Relaxed structures: ZnSnO3

One point defect at a time was put into ZnSnO3: O vacancy (site 2 of 2); Sn-on-Zn antisite. The perfect cell has 40 atoms. Its lattice was held, and the atoms relaxed.

A neutral O vacancy (site 2 of 2) in ZnSnO3 (R32), 40-atom cell, relaxed in PBE (Quantum ESPRESSO):
{"group": "C2", "cell": {"a": 11.418, "b": 10.684, "c": 7.818, "beta": 95.21}, "sites": [["O", "2a", 0, 0.1465, 0], ["O", "2a", 0, 0.6449, 0], ["O", "2b", 0, 0.3409, 0.5], ["O", "4c", 0.0734, 0.9265, 0.1484], ["O", "4c", 0.0746, 0.4253, 0.1461], ["O", "4c", 0.0754, 0.0747, 0.6503], ["O", "4c", 0.0776, 0.5719, 0.6528], ["O", "4c", 0.1677, 0.8272, 0.8418], ["O", "4c", 0.1735, 0.3253, 0.8457], ["O", "4c", 0.1757, 0.6752, 0.348], ["O", "4c", 0.1863, 0.183, 0.3542], ["O", "4c", 0.2458, 0.898, 0.4956], ["O", "4c", 0.2494, 0.094, 0.0029], ["Sn", "4c", 0.1031, 0.0011, 0.8938], ["Sn", "4c", 0.1033, 0.4981, 0.8955], ["Sn", "4c", 0.1293, 0.7546, 0.5923], ["Sn", "4c", 0.1487, 0.248, 0.6025], ["Zn", "4c", 0.1124, 0.498, 0.3878], ["Zn", "4c", 0.1284, 0.0108, 0.3702], ["Zn", "4c", 0.1375, 0.7491, 0.1083], ["Zn", "4c", 0.1417, 0.2504, 0.1136]]}

A neutral Sn-on-Zn antisite in ZnSnO3 (R32), 40-atom cell, relaxed in PBE (Quantum ESPRESSO):
{"group": "R3", "cell": {"a": 10.684, "c": 14.412}, "sites": [["O", "9b", 0.0002, 0.3482, 0.9997], ["O", "9b", 0.003, 0.1483, 0.5011], ["O", "9b", 0.0046, 0.8489, 0.996], ["O", "9b", 0.0167, 0.838, 0.3337], ["O", "9b", 0.0171, 0.1854, 0.8336], ["O", "9b", 0.0239, 0.688, 0.8323], ["O", "9b", 0.1631, 0.4802, 0.8321], ["O", "9b", 0.1663, 0.6805, 0.3339], ["Sn", "3a", 0, 0, 0.3996], ["Sn", "3a", 0, 0, 0.6056], ["Sn", "3a", 0, 0, 0.896], ["Sn", "9b", 0.1672, 0.3352, 0.727], ["Sn", "9b", 0.1711, 0.3441, 0.9374], ["Zn", "3a", 0, 0, 0.131], ["Zn", "9b", 0.0023, 0.5039, 0.1088], ["Zn", "9b", 0.1686, 0.8295, 0.2203]]}
